Relaxed structures: PSe

A uniaxial stress strained PSe along [11-20]. Positive strain is tensile. The atoms and the rest of the lattice relaxed, so that the only stress is the imposed one.

PSe (P-3m1), +0.75% uniaxial strain along [11-20], relaxed in PBE+D3(BJ) (VASP):
{"group": "C2/m", "cell": {"a": 6.196, "b": 3.613, "c": 20.707, "beta": 90.29}, "sites": [["P", "4i", 0.0013, 0, 0.1353], ["P", "4i", 0.1658, 0.5, 0.7053], ["P", "4i", 0.1661, 0.5, 0.4729], ["Se", "4i", 0.0012, 0, 0.3636], ["Se", "4i", 0.1671, 0.5, 0.215], ["Se", "4i", 0.1672, 0.5, 0.933]]}

PSe (P-3m1), +1.5% uniaxial strain along [11-20], relaxed in PBE+D3(BJ) (VASP):
{"group": "C2/m", "cell": {"a": 6.186, "b": 3.64, "c": 20.639, "beta": 90.55}, "sites": [["P", "4i", 0.0037, 0, 0.1351], ["P", "4i", 0.1634, 0.5, 0.7052], ["P", "4i", 0.1657, 0.5, 0.4728], ["Se", "4i", 0.003, 0, 0.3638], ["Se", "4i", 0.1669, 0.5, 0.9332], ["Se", "4i", 0.1684, 0.5, 0.215]]}

PSe (P-3m1), +2.25% uniaxial strain along [11-20], relaxed in PBE+D3(BJ) (VASP):
{"group": "C2/m", "cell": {"a": 6.179, "b": 3.667, "c": 20.567, "beta": 90.77}, "sites": [["P", "4i", 0.0056, 0, 0.1351], ["P", "4i", 0.162, 0.5, 0.7049], ["P", "4i", 0.1654, 0.5, 0.4728], ["Se", "4i", 0.0043, 0, 0.3641], ["Se", "4i", 0.1664, 0.5, 0.9333], ["Se", "4i", 0.1695, 0.5, 0.2151]]}

PSe (P-3m1), +2.25% uniaxial strain along [11-20], other dimensions held, relaxed in PBE+D3(BJ) (VASP):
{"group": "C2/m", "cell": {"a": 6.212, "b": 3.667, "c": 20.771, "beta": 90.0}, "sites": [["P", "4i", 0.0133, 0, 0.1363], ["P", "4i", 0.1592, 0.5, 0.705], ["P", "4i", 0.1664, 0.5, 0.473], ["Se", "4i", 0.0045, 0, 0.3633], ["Se", "4i", 0.1572, 0.5, 0.9315], ["Se", "4i", 0.1742, 0.5, 0.2156]]}
